Relaxed structures: AlF3

Films of AlF3 with (10-10) faces were cut to different thicknesses. Each has the bulk's composition, and bare surfaces. The in-plane lattice was held at the bulk's, and all atoms relaxed.

The (10-10) surface of AlF3 (R-3c), 4.3 Å film, relaxed in PBEsol (GPAW):
24
Lattice="4.9411 0 0 0 12.5758 0 0 0 16.6272" pbc="T T F"
F 1.671 4.682 5.942
F 3.27 10.97 5.942
F 1.135 2.258 6.916
F 3.806 8.546 6.916
Al 2.023 3.867 7.338
Al 2.918 10.155 7.338
F 3.577 2.999 7.421
F 1.364 9.287 7.421
F 4.131 0.504 7.919
F 0.81 6.792 7.919
Al 0 2.096 8.314
F 2.728 5.24 8.314
Al 0 8.384 8.314
F 2.213 11.528 8.314
F 0.81 3.688 8.708
F 4.131 9.976 8.708
F 1.364 1.193 9.206
F 3.577 7.481 9.206
Al 2.918 0.325 9.289
Al 2.023 6.613 9.289
F 3.806 1.934 9.711
F 1.135 8.222 9.711
F 1.671 5.798 10.685
F 3.27 12.086 10.685

The (10-10) surface of AlF3 (R-3c), 5.7 Å film, relaxed in PBEsol (GPAW):
32
Lattice="4.9411 0 0 0 12.5758 0 0 0 18.0549" pbc="T T F"
F 2.09 4.805 5.738
F 2.851 11.093 5.738
F 0.588 0.968 6.898
F 4.353 7.256 6.898
F 3.96 3.107 7.113
F 0.981 9.395 7.113
Al 2.602 4.181 7.164
Al 2.339 10.469 7.164
F 1.406 3.211 7.97
F 3.535 9.499 7.97
Al 0.047 1.921 8.174
Al 4.894 8.209 8.174
F 2.977 5.279 8.457
F 1.964 11.567 8.457
F 3.492 0.982 8.571
F 1.449 7.27 8.571
F 1.022 1.114 9.484
F 3.919 7.402 9.484
F 4.435 3.105 9.598
F 0.507 9.393 9.598
Al 2.517 0.175 9.881
Al 2.424 6.462 9.881
F 1.064 5.173 10.085
F 3.877 11.461 10.085
Al 4.809 4.203 10.891
F 3.451 5.277 10.942
Al 0.132 10.491 10.891
F 1.49 11.565 10.942
F 3.059 1.128 11.157
F 1.883 7.416 11.157
F 0.38 3.579 12.317
F 4.561 9.866 12.317

The (10-10) surface of AlF3 (R-3c), 7.1 Å film, relaxed in PBEsol (GPAW):
40
Lattice="4.9411 0 0 0 12.5758 0 0 0 19.4826" pbc="T T F"
F 2.048 4.509 5.581
F 2.893 10.797 5.581
F 0.436 0.978 7.045
F 4.505 7.266 7.045
Al 2.584 4.094 7.072
Al 2.358 10.382 7.072
F 4.038 3.18 7.199
F 0.903 9.467 7.199
F 1.493 3.147 8.024
F 3.448 9.435 8.024
F 2.885 5.389 8.186
F 2.056 11.676 8.186
Al 0.046 1.998 8.333
Al 4.895 8.286 8.333
F 3.422 1.172 8.772
F 1.519 7.46 8.772
F 1.013 1.044 9.569
F 3.928 7.332 9.569
Al 2.471 0 9.741
F 4.58 3.144 9.741
Al 2.471 6.288 9.741
F 0.361 9.432 9.741
F 1.013 5.244 9.914
F 3.928 11.531 9.914
F 3.422 5.116 10.711
F 1.519 11.404 10.711
Al 0.046 4.29 11.15
Al 4.895 10.578 11.15
F 2.885 0.899 11.297
F 2.056 7.187 11.297
F 1.493 3.141 11.458
F 3.448 9.429 11.458
F 4.038 3.108 12.284
F 0.903 9.396 12.284
Al 2.584 2.194 12.41
F 0.436 5.31 12.438
Al 2.358 8.482 12.41
F 4.505 11.598 12.438
F 2.048 1.779 13.902
F 2.893 8.067 13.902
